Relaxed structures: US2O9

In US2O9, one O atom in 18 (site 1 of 9) was replaced by N or P. All runs used one cell of 24 atoms, in which the atoms and the lattice relaxed.

US2O9 (P-1), relaxed in PBEsol (our DFT code):
{"group": "P-1", "cell": {"a": 6.606, "b": 6.878, "c": 8.108, "alpha": 87.09, "beta": 79.63, "gamma": 74.78}, "sites": [["O", "2i", 0.0254, 0.2838, 0.0146], ["O", "2i", 0.0284, 0.8004, 0.6051], ["O", "2i", 0.099, 0.5589, 0.2361], ["O", "2i", 0.1442, 0.8914, 0.1483], ["O", "2i", 0.2052, 0.1383, 0.737], ["O", "2i", 0.3268, 0.3125, 0.4776], ["O", "2i", 0.3757, 0.4244, 0.7463], ["O", "2i", 0.4205, 0.9079, 0.3709], ["O", "2i", 0.4395, 0.1916, 0.1066], ["S", "2i", 0.0171, 0.7474, 0.1511], ["S", "2i", 0.387, 0.2592, 0.6428], ["U", "2i", 0.2058, 0.1939, 0.2503]]}

US2O9 (P-1), relaxed in r2SCAN (VASP):
{"group": "P-1", "cell": {"a": 6.524, "b": 6.845, "c": 8.002, "alpha": 87.58, "beta": 78.72, "gamma": 75.24}, "sites": [["O", "2i", 0.0195, 0.2871, 0.017], ["O", "2i", 0.0342, 0.7918, 0.5961], ["O", "2i", 0.1003, 0.5653, 0.2362], ["O", "2i", 0.1419, 0.8965, 0.1463], ["O", "2i", 0.2089, 0.1392, 0.7382], ["O", "2i", 0.3354, 0.3173, 0.4807], ["O", "2i", 0.3851, 0.4207, 0.7532], ["O", "2i", 0.4146, 0.9084, 0.3733], ["O", "2i", 0.4451, 0.1935, 0.1028], ["S", "2i", 0.0184, 0.7494, 0.1493], ["S", "2i", 0.3952, 0.2596, 0.6449], ["U", "2i", 0.2054, 0.1997, 0.2527]]}

N substituting for O (site 1 of 9) in US2O9 (P-1), 1 in 18, spin-polarized, relaxed in PBEsol (our DFT code):
24
Lattice="6.6106 0.0112 -0.0583 1.7815 6.6845 0.0724 1.5197 0.0508 8.0041" pbc="T T T"
N 0.588 1.883 0.236
O 3.382 1.333 0.832
S 1.667 5.021 1.262
O 2.765 5.977 1.251
O 1.993 3.76 1.914
U 2.077 1.319 2.012
O 5.53 3.873 2.08
O 7.183 5.781 2.103
S 5.916 4.979 2.89
O 4.973 6.088 3.016
O 7.396 1.329 3.15
O 3.468 2.101 3.812
O 6.496 4.637 4.195
O 2.54 5.426 4.912
O 4.953 0.636 5.018
S 3.992 1.742 5.132
O 2.721 0.946 5.873
O 4.379 2.835 5.964
O 8.005 3.005 6.038
U 7.823 5.437 6.003
O 7.129 0.808 6.748
S 8.248 1.748 6.744
O 6.497 5.401 7.153
O 9.22 4.893 7.879

N substituting for O (site 1 of 9) in US2O9 (P-1), 1 in 18, spin-polarized, relaxed in r2SCAN (VASP):
24
Lattice="6.513 -0.0202 0.0083 1.7239 6.6462 0.0413 1.5768 -0.0138 7.8933" pbc="T T T"
N 7.044 1.904 0.251
O 3.396 1.304 0.819
S 1.645 4.998 1.203
O 2.692 5.989 1.175
O 2.01 3.775 1.878
U 2.098 1.335 2.02
O 5.37 3.844 2.013
O 7.045 5.701 2.096
S 5.77 4.907 2.85
O 4.861 6.024 2.997
O 7.321 1.344 3.242
O 3.532 2.088 3.804
O 6.335 4.52 4.134
O 2.531 5.279 4.74
O 4.967 0.569 4.965
S 4.04 1.68 5.103
O 2.755 0.886 5.801
U 7.726 5.286 5.926
O 4.425 2.731 5.967
O 7.886 2.86 5.998
O 7.102 0.656 6.731
S 8.16 1.633 6.713
O 6.406 5.287 7.1
O 9.162 4.725 7.798

P substituting for O (site 1 of 9) in US2O9 (P-1), 1 in 18, spin-polarized, relaxed in PBEsol (our DFT code):
24
Lattice="6.7101 0.026 0.0335 1.8247 6.729 0.2437 1.6547 0.229 8.1647" pbc="T T T"
P 6.521 2.197 0.738
O 3.271 1.379 0.897
S 1.76 5.08 1.398
O 2.847 6.045 1.499
O 2.023 3.816 2.078
U 2.112 1.344 2.227
O 7.279 5.854 2.236
O 5.663 3.933 2.502
S 6.124 5.101 3.192
O 5.162 6.193 3.304
O 7.54 1.384 3.473
O 3.507 2.098 4.003
O 6.812 4.836 4.452
O 2.758 5.564 5.042
O 5.073 0.692 5.172
S 4.154 1.83 5.299
O 4.644 2.984 5.978
O 8.323 3.19 6.093
O 2.983 1.121 6.244
U 8.171 5.608 6.261
O 7.329 0.966 6.642
S 8.382 1.96 6.905
O 6.902 5.502 7.473
O 9.645 5.157 8.226

P substituting for O (site 1 of 9) in US2O9 (P-1), 1 in 18, spin-polarized, relaxed in r2SCAN (VASP):
24
Lattice="6.6672 0.0407 0.1081 1.8302 6.7578 0.2661 1.7359 0.2406 8.0516" pbc="T T T"
O 3.256 1.359 0.843
P 6.441 2.174 0.811
S 1.799 5.1 1.396
O 2.874 6.05 1.535
O 2.04 3.835 2.052
U 2.125 1.361 2.21
O 7.266 5.872 2.292
O 5.614 4.008 2.572
S 6.102 5.151 3.249
O 5.184 6.26 3.359
O 7.541 1.448 3.576
O 3.583 2.138 3.958
O 6.788 4.875 4.492
O 2.818 5.558 4.926
O 5.11 0.714 5.121
S 4.221 1.854 5.237
O 4.707 2.985 5.931
O 8.33 3.212 6.094
O 3.032 1.152 6.168
U 8.208 5.641 6.257
O 7.349 0.995 6.578
S 8.382 1.976 6.87
O 6.953 5.561 7.501
O 3.077 5.191 8.08
